Tetragonal LaAgSi from first principles

LaAgSi was built from LaZnSi (I41md) by replacing Zn by Ag.

How was it computed?
Our DFT code relaxed the cell in r2SCAN, with our DFT code's soft PAW datasets, plane waves to 500 eV, Gaussian smearing of 0.1 eV. That geometry also served for the hybrid HSE06 (VASP). A copy was also relaxed with PBEsol (our DFT code).

Computing times, on virtual CPUs of a shared Intel Xeon server
Method | k-points | One run
r2SCAN (our DFT code) | 9×9×9 | 2.3 min on 2 CPUs
PBEsol (our DFT code) | 9×9×9 | 2.3 min on 1 CPU
TASK (VASP) | 9×9×9 | not given
r2SCAN+SOC (our DFT code) | 9×9×9 | 4.4 min on 6 CPUs
HSE06 (VASP) | 8×8×8 | not given
HSE03 (our DFT code) | 9×9×9 | 2.1 min on 16 CPUs
One run is the wall time to compute the 6-atom cell from scratch, at fixed geometry with those k-points, plus any analysis of its bands, orbitals and charges, which differs between methods. HSE06 (VASP) takes its exact exchange from every second k-point along each axis.

HSE06 tends to make a metal's bands too wide and its moments too large, so a GGA is often nearer to measurement. The density of states is a broadened average over interpolated bands, and can be 20% or more from the value at the Fermi level itself.

Where are the atoms?
The crystal is tetragonal (I41md). Its primitive cell in JSON:
{"lattice_angstrom": [[0.0, -4.3232, 0.0], [-4.3232, 0.0, 0.0], [2.1616, -2.1616, -7.6564]], "species": ["Si", "Si", "Ag", "Ag", "La", "La"], "fractional": [[0.5826, 0.4174, 0.8348], [0.3326, 0.1674, 0.3348], [0.4163, 0.5837, 0.1675], [0.1663, 0.3337, 0.6675], [0.0012, 0.9988, 0.9975], [0.7512, 0.7488, 0.4975]]}

What does the calculation predict?
Property | Method and value
Formation energy (eV/atom) | r2SCAN gives −0.572, PBEsol gives −0.546
Volume per atom (Å³) | r2SCAN gives 23.85, PBEsol gives 22.96
Bulk modulus (GPa) | PBEsol gives 86
Density of states at E_F (states/eV per atom) | r2SCAN gives 0.65, HSE06 gives 0.48, PBEsol gives 0.80
Shear modulus (GPa) | PBEsol gives 31
Debye temperature from elasticity (K) | PBEsol gives 256

It has no band gap in r2SCAN. It has none in HSE06 or HSE03 either. The machine-learned potential MACE-MPA-0 disagrees on the bulk modulus, giving 62 GPa.

What is known of its stability?
At 0 K, r2SCAN finds no imaginary vibration at the zone centre.